Relaxed structures: C3N2H4I

Sheets with different numbers of layers were taken from layered C3N2H4I, stacked as in the bulk. Each sheet stands free in vacuum, and its atoms and in-plane lattice relaxed.

C3N2H4I (C2/m), relaxed in HSE06+D3 (VASP):
{"group": "C2/m", "cell": {"a": 13.79, "b": 7.493, "c": 5.225, "beta": 108.59}, "sites": [["C", "4i", 0.0364, 0, 0.135], ["C", "8j", 0.079, 0.1481, 0.293], ["H", "8j", 0.0678, 0.2893, 0.2549], ["H", "8j", 0.184, 0.1595, 0.6922], ["I", "4i", 0.1597, 0.5, 0.8613], ["N", "8j", 0.1426, 0.0888, 0.5257]]}

C3N2H4I (C2/m), relaxed in rVV10 (our DFT code):
{"group": "C2/m", "cell": {"a": 13.41, "b": 7.451, "c": 5.275, "beta": 108.29}, "sites": [["C", "4i", 0.0366, 0, 0.1348], ["C", "8j", 0.0793, 0.1504, 0.2927], ["H", "8j", 0.0673, 0.2931, 0.254], ["H", "8j", 0.1851, 0.1625, 0.6953], ["I", "4i", 0.1569, 0.5, 0.8599], ["N", "8j", 0.1441, 0.0907, 0.5267]]}

C3N2H4I (C2/m), relaxed in r2SCAN+D3(BJ) (our DFT code):
{"group": "C2/m", "cell": {"a": 13.569, "b": 7.486, "c": 5.196, "beta": 108.31}, "sites": [["C", "4i", 0.0365, 0, 0.1355], ["C", "8j", 0.0792, 0.1487, 0.2944], ["H", "8j", 0.0677, 0.29, 0.2563], ["H", "8j", 0.1852, 0.1596, 0.6968], ["I", "4i", 0.1585, 0.5, 0.8577], ["N", "8j", 0.1435, 0.0893, 0.5287]]}

C3N2H4I (C2/m), relaxed in r2SCAN+D4 (VASP):
{"group": "C2/m", "cell": {"a": 13.529, "b": 7.474, "c": 5.211, "beta": 108.39}, "sites": [["C", "4i", 0.0365, 0, 0.1355], ["C", "8j", 0.0791, 0.149, 0.2943], ["H", "8j", 0.0675, 0.2906, 0.2561], ["H", "8j", 0.185, 0.1602, 0.6971], ["I", "4i", 0.1586, 0.5, 0.8582], ["N", "8j", 0.1434, 0.0896, 0.529]]}

C3N2H4I (C2/m), relaxed in LDA (SIESTA):
{"group": "C2/m", "cell": {"a": 12.826, "b": 7.236, "c": 5.2, "beta": 107.25}, "sites": [["C", "4i", 0.0367, 0, 0.1365], ["C", "8j", 0.0801, 0.1556, 0.2981], ["H", "8j", 0.067, 0.3075, 0.2579], ["H", "8j", 0.1867, 0.17, 0.7111], ["I", "4i", 0.1577, 0.5, 0.8663], ["N", "8j", 0.1457, 0.0932, 0.535]]}

A sheet of C3N2H4I (C2/m), 1 layer, unstable to distortion according to a learned potential, relaxed in HSE06+D3 (VASP):
20
Lattice="8.2032 0 0 -4.1016 9.9439 0 0 0 14.4702" pbc="T T F"
C 0 0.725 7.235
H 2.171 1.394 7.235
H 6.033 1.394 7.235
C 1.107 1.574 7.235
C 7.096 1.574 7.235
N -0.663 2.824 7.235
N 0.663 2.824 7.235
H -1.182 3.709 7.236
H 1.182 3.709 7.236
I 4.102 3.732 7.228
I 0 6.212 7.242
H 2.919 6.235 7.235
H 5.284 6.235 7.235
N 3.439 7.12 7.235
N 4.765 7.12 7.235
C -2.995 8.37 7.235
C 2.995 8.37 7.235
H -1.931 8.55 7.235
H 1.931 8.55 7.235
C 4.102 9.219 7.235

A sheet of C3N2H4I (C2/m), 1 layer, unstable to distortion according to a learned potential, relaxed in rVV10 (our DFT code):
20
Lattice="8.1096 0 0 -4.0548 10.0525 0 0 0 14.4702" pbc="T T F"
C 0 0.727 7.238
H 2.186 1.399 7.24
H 5.924 1.399 7.24
C 1.117 1.58 7.241
C 6.992 1.58 7.241
N -0.673 2.846 7.245
N 0.673 2.846 7.245
H -1.2 3.74 7.245
H 1.2 3.74 7.245
I 4.055 3.809 7.242
I 0 6.243 7.228
H 2.854 6.313 7.225
H 5.255 6.313 7.225
N 3.381 7.207 7.225
N 4.728 7.207 7.225
C -2.938 8.472 7.23
C 2.938 8.472 7.23
H -1.869 8.653 7.23
H 1.869 8.653 7.23
C 4.055 9.325 7.232

A sheet of C3N2H4I (C2/m), 1 layer, unstable to distortion according to a learned potential, relaxed in r2SCAN+D3(BJ) (our DFT code):
20
Lattice="8.1052 0 0 -4.0526 10.0065 0 0 0 14.4702" pbc="T T F"
C 0 0.724 7.233
H 2.173 1.393 7.231
H 5.933 1.393 7.231
C 1.11 1.573 7.23
C 6.995 1.573 7.23
N -0.666 2.827 7.226
N 0.666 2.827 7.226
H -1.186 3.714 7.226
H 1.186 3.714 7.226
I 4.053 3.796 7.233
I 0 6.211 7.237
H 2.867 6.293 7.244
H 5.238 6.293 7.244
N 3.386 7.179 7.244
N 4.719 7.179 7.244
C -2.942 8.434 7.24
C 2.942 8.434 7.24
H -1.88 8.613 7.239
H 1.88 8.613 7.239
C 4.053 9.283 7.238

A sheet of C3N2H4I (C2/m), 1 layer, unstable to distortion according to a learned potential, relaxed in r2SCAN+D4 (VASP):
20
Lattice="8.0669 0 0 -4.0334 10.0151 0 0 0 14.4702" pbc="T T F"
C 0 0.724 7.236
H 2.175 1.393 7.236
H 5.892 1.393 7.236
C 1.111 1.573 7.236
C 6.955 1.573 7.236
N -0.667 2.829 7.237
N 0.667 2.829 7.237
H -1.189 3.716 7.237
H 1.189 3.716 7.237
I 4.033 3.807 7.235
I 0 6.208 7.235
H 2.845 6.299 7.233
H 5.222 6.299 7.233
N 3.366 7.186 7.233
N 4.701 7.186 7.233
C -2.922 8.443 7.234
C 2.922 8.443 7.234
H -1.859 8.622 7.234
H 1.859 8.622 7.234
C 4.033 9.292 7.234

A sheet of C3N2H4I (C2/m), 1 layer, unstable to distortion according to a learned potential, relaxed in LDA (SIESTA):
20
Lattice="7.713 0 0 -3.8565 10.0532 0 0 0 14.4702" pbc="T T F"
C 0 0.728 7.236
H 2.232 1.431 7.236
H 5.481 1.431 7.236
C 1.124 1.592 7.236
C 6.589 1.592 7.236
N -0.671 2.86 7.237
N 0.671 2.86 7.237
H -1.217 3.784 7.238
H 1.217 3.784 7.238
I 3.857 3.921 7.235
I 0 6.132 7.235
H 2.639 6.27 7.233
H 5.074 6.27 7.233
N 3.186 7.194 7.233
N 4.527 7.194 7.233
C -2.733 8.461 7.234
C 2.733 8.461 7.234
H -1.624 8.622 7.234
H 1.624 8.622 7.234
C 3.856 9.325 7.234

A sheet of C3N2H4I (C2/m), 2 layers, relaxed in HSE06+D3 (VASP):
40
Lattice="7.624 0 0 -3.812 10.3776 0 0 0 17.6403" pbc="T T F"
I 3.812 4.111 6.628
N 3.148 7.471 7.046
N 4.476 7.471 7.046
H 2.634 6.584 7.059
H 4.99 6.584 7.059
C -2.704 8.722 7.095
C 2.704 8.722 7.095
C 3.812 9.572 7.115
C 0 0.643 7.154
H 2.167 1.293 7.203
H 5.457 1.293 7.203
C 1.107 1.491 7.181
C 6.517 1.491 7.181
N -0.664 2.74 7.219
N 0.664 2.74 7.219
H -1.209 3.607 7.243
H 1.209 3.607 7.243
H -1.645 8.921 7.153
H 1.645 8.921 7.153
I 0 6.168 8.069
I 3.812 0.063 9.571
H 2.603 2.623 10.397
H 5.021 2.623 10.397
N 3.148 3.49 10.421
N 4.476 3.49 10.421
H -1.645 4.938 10.437
H 1.645 4.938 10.437
C 2.705 4.739 10.46
C 4.919 4.739 10.46
C 3.812 5.587 10.486
C 3.812 7.036 10.525
H -1.645 7.687 10.487
H 1.645 7.687 10.487
C -2.704 7.886 10.545
C 2.704 7.886 10.545
N -3.148 9.137 10.594
N 3.148 9.137 10.594
H -2.634 10.024 10.581
H 2.634 10.024 10.581
I 0 2.119 11.012

A sheet of C3N2H4I (C2/m), 2 layers, relaxed in rVV10 (our DFT code):
40
Lattice="7.5701 0 0 -3.7851 10.4711 0 0 0 17.6403" pbc="T T F"
I 3.785 4.207 6.713
H 2.591 6.688 7.1
H 4.979 6.688 7.1
N 3.11 7.585 7.072
N 4.46 7.585 7.072
C -2.666 8.852 7.113
C 2.666 8.852 7.113
C 3.785 9.705 7.126
C 0 0.687 7.152
H 2.182 1.336 7.201
H 5.388 1.336 7.201
C 1.118 1.538 7.175
C 6.452 1.538 7.175
N -0.674 2.803 7.21
N 0.674 2.803 7.21
H -1.229 3.679 7.236
H 1.229 3.679 7.236
H -1.603 9.058 7.179
H 1.603 9.058 7.179
I 0 6.234 8.133
I 3.785 0.053 9.508
H 2.556 2.608 10.405
H 5.014 2.608 10.405
N 3.111 3.483 10.43
N 4.46 3.483 10.43
H -1.603 4.951 10.439
H 1.603 4.951 10.439
C 2.667 4.748 10.465
C 4.903 4.748 10.465
C 3.785 5.599 10.488
C 3.785 7.053 10.514
H -1.603 7.7 10.461
H 1.603 7.7 10.461
C -2.666 7.906 10.527
C 2.666 7.906 10.527
H -2.591 10.07 10.54
H 2.591 10.07 10.54
N -3.11 9.173 10.568
N 3.11 9.173 10.568
I 0 2.079 10.927

A sheet of C3N2H4I (C2/m), 2 layers, relaxed in r2SCAN+D3(BJ) (our DFT code):
40
Lattice="7.6269 0 0 -3.8134 10.353 0 0 0 17.6403" pbc="T T F"
I 3.813 4.093 6.707
H 2.635 6.561 7.098
H 4.992 6.561 7.098
N 3.146 7.451 7.082
N 4.48 7.451 7.082
C -2.702 8.707 7.127
C 2.702 8.707 7.127
C 3.813 9.556 7.144
C 0 0.65 7.172
H 2.17 1.3 7.213
H 5.457 1.3 7.213
C 1.111 1.497 7.191
C 6.516 1.497 7.191
N -0.667 2.75 7.221
N 0.667 2.75 7.221
H -1.209 3.621 7.248
H 1.209 3.621 7.248
H -1.644 8.907 7.186
H 1.644 8.907 7.186
I 0 6.159 8.069
I 3.813 0.056 9.571
H 2.605 2.595 10.392
H 5.022 2.595 10.392
N 3.146 3.466 10.42
N 4.48 3.466 10.42
C 2.703 4.719 10.449
C 4.924 4.719 10.449
H -1.643 4.916 10.427
H 1.643 4.916 10.427
C 3.813 5.566 10.468
C 3.813 7.013 10.496
H -1.644 7.662 10.454
H 1.644 7.662 10.454
C -2.702 7.862 10.513
C 2.702 7.862 10.513
H -2.635 10.008 10.542
H 2.635 10.008 10.542
N -3.146 9.117 10.558
N 3.146 9.117 10.558
I 0 2.122 10.933

A sheet of C3N2H4I (C2/m), 2 layers, relaxed in r2SCAN+D4 (VASP):
40
Lattice="7.5925 0 0 -3.7963 10.358 0 0 0 17.6403" pbc="T T F"
I 3.796 4.101 6.692
H 2.615 6.564 7.084
H 4.978 6.564 7.084
N 3.128 7.455 7.067
N 4.465 7.455 7.067
C -2.683 8.712 7.118
C 2.683 8.712 7.118
C 3.796 9.562 7.138
C 0 0.65 7.17
H 2.172 1.299 7.212
H 5.421 1.299 7.212
C 1.112 1.497 7.191
C 6.481 1.497 7.191
N -0.668 2.752 7.222
N 0.668 2.752 7.222
H -1.212 3.623 7.247
H 1.212 3.623 7.247
H -1.625 8.912 7.177
H 1.625 8.912 7.177
I 0 6.161 8.067
I 3.796 0.057 9.574
H 2.584 2.595 10.393
H 5.009 2.595 10.393
N 3.128 3.466 10.418
N 4.464 3.466 10.418
C 2.684 4.722 10.45
C 4.908 4.722 10.45
H -1.624 4.919 10.429
H 1.624 4.919 10.429
C 3.796 5.569 10.47
C 3.796 7.015 10.502
H -1.625 7.664 10.463
H 1.625 7.664 10.463
C -2.683 7.864 10.523
C 2.683 7.864 10.523
N -3.128 9.122 10.574
N 3.128 9.122 10.574
H -2.615 10.012 10.556
H 2.615 10.012 10.556
I 0 2.117 10.948

A sheet of C3N2H4I (C2/m), 2 layers, relaxed in LDA (SIESTA):
40
Lattice="7.3205 0 0 -3.6602 10.4004 0 0 0 17.6403" pbc="T T F"
I 3.66 4.245 6.851
C 0 0.69 7.206
C 1.124 1.551 7.221
C 6.197 1.551 7.221
N -0.673 2.82 7.245
N 0.673 2.82 7.245
H 2.46 6.576 7.239
H 4.86 6.576 7.239
N 2.988 7.505 7.181
N 4.333 7.505 7.181
C -2.534 8.774 7.206
C 2.534 8.774 7.206
C 3.66 9.636 7.203
H 2.225 1.348 7.275
H 5.095 1.348 7.275
H -1.267 3.711 7.269
H 1.267 3.711 7.269
H -1.437 8.985 7.302
H 1.437 8.985 7.302
I 0 6.155 8.174
I 3.66 0.089 9.466
H -1.437 7.66 10.339
H 1.437 7.66 10.339
H 2.393 2.533 10.371
H 4.927 2.533 10.371
N 2.987 3.424 10.396
N 4.333 3.424 10.396
C 2.536 4.693 10.419
C 4.784 4.693 10.419
H -1.435 4.896 10.365
H 1.435 4.896 10.365
C 3.66 5.554 10.434
C 3.66 7.008 10.438
C -2.534 7.87 10.434
C 2.534 7.87 10.434
H -2.46 10.069 10.401
H 2.46 10.069 10.401
N -2.988 9.139 10.459
N 2.988 9.139 10.459
I 0 1.999 10.789
